Relaxed structures: Ga2CO

Films of Ga2CO with (11-20) faces were cut to different thicknesses. Each has the bulk's composition, and bare surfaces. Indices refer to the conventional cell of the ordered crystal (R3m). On the cubic axes of the simpler crystal in which C and O aren't told apart, (11-20) is of the type {110}. The in-plane lattice was held at the bulk's, and all atoms relaxed.

The (11-20) surface of Ga2CO (R3m), 4.9 Å film, relaxed in PBEsol:
12
Lattice="5.5905 0 0 -1.9379 5.3616 0 0 0 16.2915" pbc="T T F"
C -1.092 4.659 6.281
Ga 2.513 0.115 6.61
O 2.936 1.925 6.709
Ga -0.923 2.806 6.716
C 0.071 1.906 8.146
Ga 1.833 2.681 8.146
O 1.893 4.618 8.146
Ga -1.813 5.296 8.146
O 2.936 1.925 9.582
Ga -0.923 2.806 9.575
Ga 2.513 0.115 9.681
C -1.092 4.659 10.011

The (11-20) surface of Ga2CO (R3m), 6.6 Å film, relaxed in PBEsol:
16
Lattice="5.5905 0 0 -1.9379 5.3616 0 0 0 17.9373" pbc="T T F"
C -1.088 4.678 6.26
Ga 2.521 0.105 6.645
O 2.922 1.925 6.82
Ga -0.938 2.853 6.791
O 1.86 4.64 8.129
Ga -1.804 5.34 8.06
C 0.001 1.929 8.177
Ga 1.781 2.656 8.158
O 2.829 1.96 9.809
C -0.968 4.61 9.76
Ga 0.812 5.337 9.779
Ga -0.835 2.659 9.878
Ga 0.031 0.172 11.146
O 1.953 4.606 11.117
Ga 1.552 2.786 11.292
C -0.119 1.997 11.677

The (11-20) surface of Ga2CO (R3m), 8.2 Å film, relaxed in PBEsol:
20
Lattice="5.5905 0 0 -1.9379 5.3616 0 0 0 19.5831" pbc="T T F"
C -1.13 4.69 6.259
Ga 2.446 0.18 6.59
O 2.923 1.959 6.807
Ga -0.925 2.869 6.767
C 0.023 1.927 8.129
Ga -1.811 5.335 8.115
Ga 1.795 2.664 8.183
O 1.862 4.627 8.231
O 2.824 1.951 9.792
Ga -0.799 2.659 9.792
C -1.024 4.615 9.792
Ga 0.802 5.268 9.792
Ga 1.795 2.664 11.4
O 1.862 4.627 11.352
C 0.023 1.927 11.454
Ga -1.811 5.335 11.468
O 2.923 1.959 12.776
Ga -0.925 2.869 12.816
Ga 2.446 0.18 12.993
C -1.13 4.69 13.324

The (11-20) surface of Ga2CO (R3m), 9.9 Å film, relaxed in PBEsol:
24
Lattice="5.5905 0 0 -1.9379 5.3616 0 0 0 21.2288" pbc="T T F"
C -1.216 4.682 6.227
Ga 2.234 0.363 6.406
O 2.897 2.022 6.774
Ga -0.901 2.882 6.752
C 0.03 1.928 8.112
Ga -1.819 5.329 8.137
Ga 1.805 2.67 8.232
O 1.943 4.569 8.362
O 2.843 1.926 9.815
Ga -0.777 2.652 9.814
C -0.971 4.606 9.77
Ga 0.846 5.244 9.788
Ga 1.815 2.563 11.441
O 1.874 4.607 11.414
Ga -1.746 5.333 11.415
C -0.002 1.925 11.459
O 2.912 1.888 12.867
Ga 0.836 5.351 12.996
Ga -0.85 2.649 13.092
C -0.939 4.608 13.117
Ga 0.068 0.201 14.476
O 1.928 4.702 14.454
Ga 1.265 3.044 14.823
C -0.247 2.001 15.002
